Relaxed structures: CuGa5Se8

In CuGa5Se8, every Se atom was replaced by S or Te. Each began in the structure of CuGa5Se8, and the atoms and the lattice relaxed within its symmetry.

CuGa5Te8 (P-42m), relaxed in PBEsol (GPAW):
{"group": "P-42m", "cell": {"a": 5.881, "c": 11.848}, "sites": [["Cu", "1b", 0.5, 0.5, 0.5], ["Ga", "1a", 0, 0, 0], ["Ga", "4m", 0, 0.5, 0.2572], ["Te", "4n", 0.2361, 0.2361, 0.3905], ["Te", "4n", 0.273, 0.273, 0.885]]}

CuGa5S8 (P-42m), held on the lattice of CuGa5Se8, relaxed in PBEsol (GPAW):
{"group": "P-42m", "cell": {"a": 5.445, "c": 11.063}, "sites": [["Cu", "1b", 0.5, 0.5, 0.5], ["Ga", "1a", 0, 0, 0], ["Ga", "4m", 0, 0.5, 0.2521], ["S", "4n", 0.2504, 0.2504, 0.8795], ["S", "4n", 0.2598, 0.2598, 0.3701]]}
